Relaxed structures: ZnGeP2

One point defect at a time was put into ZnGeP2: P-on-Zn antisite; Ge vacancy; Li interstitial. The perfect cell has 32 atoms. Its lattice was held, and the atoms relaxed.

ZnGeP2 (P-4m2), relaxed in PBEsol (GPAW):
{"group": "P-4m2", "cell": {"a": 3.806, "c": 5.452}, "sites": [["Ge", "1c", 0.5, 0.5, 0.5], ["P", "2g", 0, 0.5, 0.7558], ["Zn", "1a", 0, 0, 0]]}

A neutral P-on-Zn antisite in ZnGeP2 (P-4m2), 32-atom cell, relaxed in PBEsol (GPAW):
{"group": "I-42m", "cell": {"a": 10.765, "c": 10.904}, "sites": [["Ge", "16j", 0.0044, 0.2515, 0.2523], ["P", "2a", 0, 0, 0], ["P", "8i", 0.1195, 0.1195, 0.8778], ["P", "8i", 0.1284, 0.1284, 0.3812], ["P", "16j", 0.1245, 0.3752, 0.1218], ["Zn", "2b", 0, 0, 0.5], ["Zn", "4c", 0, 0.5, 0], ["Zn", "8i", 0.2455, 0.2455, 0.0033]]}

A neutral Ge vacancy in ZnGeP2 (P-4m2), 32-atom cell, relaxed in PBEsol (GPAW):
{"group": "I-42m", "cell": {"a": 10.765, "c": 10.904}, "sites": [["Ge", "2a", 0, 0, 0], ["Ge", "4c", 0, 0.5, 0], ["Ge", "8i", 0.2491, 0.2491, 0.496], ["P", "8i", 0.1156, 0.1156, 0.3941], ["P", "8i", 0.1235, 0.1235, 0.8692], ["P", "16j", 0.1252, 0.3727, 0.1291], ["Zn", "16j", 0.0045, 0.2445, 0.2582]]}

A neutral Li interstitial in ZnGeP2 (P-4m2), 32-atom cell, relaxed in PBEsol (GPAW):
{"group": "I-42m", "cell": {"a": 10.765, "c": 10.904}, "sites": [["Ge", "8f", 0, 0.257, 0], ["Ge", "8g", 0, 0.2486, 0.5], ["Li", "2a", 0, 0, 0], ["P", "8i", 0.125, 0.125, 0.6279], ["P", "8i", 0.1278, 0.1278, 0.1282], ["P", "16j", 0.1226, 0.3737, 0.3715], ["Zn", "4d", 0, 0.5, 0.25], ["Zn", "4e", 0, 0, 0.2517], ["Zn", "8i", 0.2478, 0.2478, 0.7529]]}
